Relaxed structures: Ni2PAs

Films of Ni2PAs with (11-20) faces were cut to different thicknesses. Each has the bulk's composition, and bare surfaces. The in-plane lattice was held at the bulk's, and all atoms relaxed.

The (11-20) surface of Ni2PAs (P-6m2), 5.2 Å film, relaxed in PBEsol (VASP):
12
Lattice="4.9122 0 0 0 6.0568 0 0 0 16.4967" pbc="T T F"
As 0.295 3.166 6.455
P 2.713 0.825 6.556
Ni 3.556 4.755 6.88
Ni 1.176 5.327 6.902
As 4.496 0.233 8.248
Ni 1.31 1.71 8.248
Ni 3.676 2.397 8.248
P 2.057 3.853 8.248
Ni 3.556 4.755 9.617
Ni 1.176 5.327 9.595
P 2.713 0.825 9.941
As 0.295 3.166 10.041

The (11-20) surface of Ni2PAs (P-6m2), 7.0 Å film, relaxed in PBEsol (VASP):
16
Lattice="4.9122 0 0 0 6.0568 0 0 0 18.2451" pbc="T T F"
As 0.384 3.247 6.319
P 2.785 0.754 6.557
Ni 3.594 4.769 6.881
Ni 1.191 5.357 6.939
Ni 3.737 2.387 7.833
Ni 1.356 1.683 8.05
P 2.079 3.817 8.187
As 4.522 0.193 8.353
As 4.522 3.222 9.893
P 2.079 0.789 10.059
Ni 1.356 4.711 10.195
Ni 3.737 5.416 10.412
Ni 1.191 2.329 11.306
Ni 3.594 1.741 11.364
P 2.785 3.782 11.688
As 0.384 0.219 11.926
